Relaxed structures: SrNi2Ge2

Hydrostatic pressure was applied to SrNi2Ge2. The atoms and the lattice relaxed at each pressure.

SrNi2Ge2 (I4/mmm), relaxed in PBE (Quantum ESPRESSO):
{"group": "I4/mmm", "cell": {"a": 4.194, "c": 10.327}, "sites": [["Ge", "4e", 0, 0, 0.3594], ["Ni", "4d", 0, 0.5, 0.25], ["Sr", "2a", 0, 0, 0]]}

SrNi2Ge2 (I4/mmm), at 3 GPa, relaxed in PBE (Quantum ESPRESSO):
{"group": "I4/mmm", "cell": {"a": 4.15, "c": 10.156}, "sites": [["Ge", "4e", 0, 0, 0.3624], ["Ni", "4d", 0, 0.5, 0.25], ["Sr", "2a", 0, 0, 0]]}

SrNi2Ge2 (I4/mmm), at 6 GPa, relaxed in PBE (Quantum ESPRESSO):
{"group": "I4/mmm", "cell": {"a": 4.112, "c": 10.031}, "sites": [["Ge", "4e", 0, 0, 0.3644], ["Ni", "4d", 0, 0.5, 0.25], ["Sr", "2a", 0, 0, 0]]}

SrNi2Ge2 (I4/mmm), at 9 GPa, relaxed in PBE (Quantum ESPRESSO):
{"group": "I4/mmm", "cell": {"a": 4.079, "c": 9.932}, "sites": [["Ge", "4e", 0, 0, 0.3659], ["Ni", "4d", 0, 0.5, 0.25], ["Sr", "2a", 0, 0, 0]]}
